Relaxed structures: Si3N4

In Si3N4, one Si atom in 12 was replaced by Al or Ga. All runs used one cell of 28 atoms, in which the atoms and the lattice relaxed.

Al substituting for Si in Si3N4 (I-43d), 1 in 12, relaxed in PBEsol (VASP):
{"group": "P-4", "cell": {"a": 6.478, "c": 6.512}, "sites": [["Al", "1c", 0.5, 0.5, 0], ["N", "4h", 0.0333, 0.279, 0.0936], ["N", "4h", 0.0341, 0.2155, 0.654], ["N", "4h", 0.2194, 0.5308, 0.4024], ["N", "4h", 0.267, 0.5309, 0.8363], ["Si", "1b", 0, 0, 0.5], ["Si", "2g", 0, 0.5, 0.2465], ["Si", "4h", 0.1201, 0.7482, 0.8719], ["Si", "4h", 0.2482, 0.3764, 0.6231]]}
